Relaxed structures: YPS

In YPS, one S atom in 16 (site 2 of 2) was replaced by Sb or Te. All runs used one cell of 48 atoms, in which the atoms and the lattice relaxed.

YPS (Pnma), relaxed in r2SCAN:
{"group": "Pnma", "cell": {"a": 5.376, "b": 5.335, "c": 16.747}, "sites": [["P", "8d", 0.2046, 0.5387, 0.9972], ["S", "4c", 0.0088, 0.25, 0.3162], ["S", "4c", 0.0132, 0.75, 0.1888], ["Y", "4c", 0.0123, 0.25, 0.1469], ["Y", "4c", 0.0146, 0.75, 0.3619]]}

YPS (Pnma), relaxed in PBEsol:
{"group": "Pnma", "cell": {"a": 5.282, "b": 5.251, "c": 16.536}, "sites": [["P", "8d", 0.212, 0.5339, 0.9977], ["S", "4c", 0.0122, 0.25, 0.3153], ["S", "4c", 0.0155, 0.75, 0.1888], ["Y", "4c", 0.0152, 0.25, 0.1454], ["Y", "4c", 0.0164, 0.75, 0.3619]]}

Sb substituting for S (site 2 of 2) in YPS (Pnma), 1 in 16, relaxed in r2SCAN:
48
Lattice="-5.4104 5.3656 -0.0106 5.4104 5.3656 0.0106 -0.0332 -5.3656 -16.8031" pbc="T T T"
P 1.043 -0.221 -16.759
P 1.043 2.903 -16.759
Y -2.906 1.341 -14.61
Y 2.684 1.341 -14.491
Y -0.106 -1.445 -14.375
Y -0.106 4.128 -14.375
S -2.789 -1.343 -13.748
S 2.622 -1.339 -13.738
S -0.085 -4.024 -13.572
Sb -0.136 1.341 -13.646
S -2.719 1.341 -11.572
S -0.044 -1.324 -11.451
S 2.631 1.341 -11.525
S -0.044 4.006 -11.451
Y -2.764 4.02 -10.895
Y 2.647 4.028 -10.885
Y -0.076 6.707 -10.696
Y -0.06 1.341 -10.491
P -1.625 -0.218 -8.422
P -3.821 2.471 -8.355
P -1.625 2.901 -8.422
P 3.805 2.894 -8.431
P -1.605 5.154 -8.441
P 1.612 0.213 -8.3
P 1.612 2.47 -8.3
P 1.589 5.578 -8.344
Y 0.066 -1.343 -6.067
Y 0.066 4.026 -6.067
Y -2.656 1.341 -5.927
Y 2.767 1.341 -5.898
S 0.028 1.341 -5.318
S 0.035 6.707 -5.31
S -2.647 4.022 -5.232
S 2.763 4.027 -5.222
S 0.057 4.026 -3.182
S 0.057 9.388 -3.182
S -2.677 6.707 -3.101
S 2.732 6.707 -3.08
Y 0.048 1.341 -2.506
Y 0.048 6.707 -2.47
Y -2.639 4.024 -2.35
Y 2.772 4.024 -2.34
P -1.111 2.468 -0.088
P -1.134 5.578 -0.087
P 4.299 5.58 -0.077
P -1.134 7.836 -0.087
P 1.083 2.892 -0.004
P -4.327 5.156 -0.014

Sb substituting for S (site 2 of 2) in YPS (Pnma), 1 in 16, relaxed in PBEsol:
48
Lattice="-5.3194 5.2734 -0.0086 5.3194 5.2734 0.0086 -0.0268 -5.2734 -16.5495" pbc="T T T"
P 1.085 -0.181 -16.505
P 1.085 2.818 -16.505
Y -2.886 1.318 -14.38
Y 2.638 1.318 -14.302
Y -0.125 -1.43 -14.199
Y -0.125 4.067 -14.199
S -2.766 -1.32 -13.528
S 2.554 -1.317 -13.519
Sb -0.146 1.318 -13.452
S -0.105 -3.955 -13.354
S -2.667 1.318 -11.413
S 2.55 1.318 -11.371
S -0.066 -1.28 -11.304
S -0.066 3.917 -11.304
Y -2.738 3.953 -10.688
Y 2.582 3.957 -10.68
Y -0.086 6.592 -10.543
Y -0.067 1.318 -10.32
P -1.556 -0.189 -8.282
P -1.556 2.826 -8.282
P 3.793 2.807 -8.297
P -1.526 5.103 -8.305
P 1.551 0.177 -8.189
P -3.802 2.46 -8.247
P 1.551 2.46 -8.189
P 1.517 5.45 -8.239
Y 0.078 -1.322 -5.982
Y 0.078 3.959 -5.982
Y -2.594 1.318 -5.867
Y 2.743 1.318 -5.841
S 0.052 1.318 -5.229
S -2.588 3.953 -5.155
S 0.06 6.592 -5.211
S 2.732 3.957 -5.146
S 0.072 3.961 -3.126
S -2.601 6.592 -3.056
S 0.072 9.223 -3.126
S 2.706 6.592 -3.047
Y 0.07 1.318 -2.445
Y 0.066 6.592 -2.384
Y -2.58 3.952 -2.31
Y 2.739 3.958 -2.301
P -1.125 2.455 -0.087
P 4.194 5.455 -0.078
P 1.115 2.812 -0.011
P -4.204 5.098 -0.02
P -1.151 5.451 -0.044
P -1.151 7.732 -0.044

Te substituting for S (site 2 of 2) in YPS (Pnma), 1 in 16, relaxed in r2SCAN:
48
Lattice="-5.4039 5.3625 0.0025 5.4039 5.3625 -0.0025 0.0079 -5.3625 -16.8414" pbc="T T T"
P 1.11 -0.22 -16.819
P 1.11 2.901 -16.819
Y -2.848 1.341 -14.595
Y 2.722 1.341 -14.582
Y -0.052 -1.439 -14.427
Y -0.052 4.12 -14.427
S -2.736 -1.34 -13.778
S 2.668 -1.341 -13.781
S -0.056 -4.022 -13.642
Te -0.061 1.341 -13.558
S -2.784 1.341 -11.567
S 2.661 1.341 -11.569
S -0.033 -1.354 -11.487
S -0.033 4.035 -11.487
Y -2.752 4.021 -10.911
Y 2.652 4.023 -10.914
Y -0.068 6.703 -10.688
Y -0.075 1.341 -10.54
P 3.801 2.893 -8.452
P -1.619 -0.219 -8.436
P -1.619 2.9 -8.436
P -1.603 5.151 -8.449
P 1.61 0.211 -8.326
P -3.812 2.469 -8.343
P 1.61 2.47 -8.326
P 1.592 5.575 -8.345
Y 0.075 -1.342 -6.083
Y 0.075 4.023 -6.083
Y -2.641 1.341 -5.933
Y 2.77 1.341 -5.926
S 0.042 1.341 -5.328
S 0.044 6.703 -5.318
S -2.633 4.021 -5.236
S 2.771 4.023 -5.238
S 0.07 4.021 -3.192
S 0.07 9.385 -3.192
S -2.657 6.703 -3.101
S 2.746 6.703 -3.102
Y 0.066 1.341 -2.516
Y 0.066 6.703 -2.49
Y -2.623 4.023 -2.355
Y 2.781 4.021 -2.357
P -1.095 2.469 -0.092
P -1.098 5.574 -0.082
P 4.309 5.575 -0.094
P -1.098 7.832 -0.082
P 1.103 2.887 -0.004
P -4.301 5.157 -0.001

Te substituting for S (site 2 of 2) in YPS (Pnma), 1 in 16, relaxed in PBEsol:
48
Lattice="-5.312 5.276 0.0022 5.312 5.276 -0.0022 0.0067 -5.276 -16.6198" pbc="T T T"
P 1.128 -0.187 -16.601
P 1.128 2.825 -16.601
Y -2.817 1.319 -14.401
Y 2.664 1.319 -14.396
Y -0.072 -1.415 -14.268
Y -0.072 4.053 -14.268
S -2.713 -1.319 -13.584
S 2.599 -1.319 -13.586
S -0.072 -3.957 -13.449
Te -0.075 1.319 -13.371
S -0.057 -1.323 -11.355
S -2.742 1.319 -11.423
S 2.589 1.319 -11.425
S -0.057 3.961 -11.355
Y -2.727 3.956 -10.737
Y 2.585 3.958 -10.739
Y -0.081 6.595 -10.555
Y -0.083 1.319 -10.401
P -1.557 -0.193 -8.317
P -1.557 2.832 -8.317
P 3.777 2.816 -8.333
P -1.535 5.098 -8.331
P 1.553 0.181 -8.224
P -3.784 2.456 -8.246
P 1.553 2.457 -8.224
P 1.528 5.458 -8.248
Y 0.085 -1.321 -6.002
Y 0.085 3.959 -6.002
Y -2.579 1.319 -5.879
Y 2.743 1.319 -5.871
S 0.062 1.319 -5.249
S -2.574 3.956 -5.17
S 2.738 3.958 -5.172
S 0.065 6.595 -5.233
S 0.083 3.958 -3.148
S -2.589 6.595 -3.071
S 2.718 6.595 -3.074
S 0.083 9.232 -3.148
Y 0.083 1.319 -2.458
Y 0.082 6.595 -2.424
Y -2.568 3.957 -2.322
Y 2.744 3.957 -2.324
P -1.114 2.456 -0.09
P -1.119 5.457 -0.063
P 4.198 5.458 -0.092
P -1.119 7.733 -0.063
P 1.123 2.815 -0.015
P -4.189 5.099 -0.012
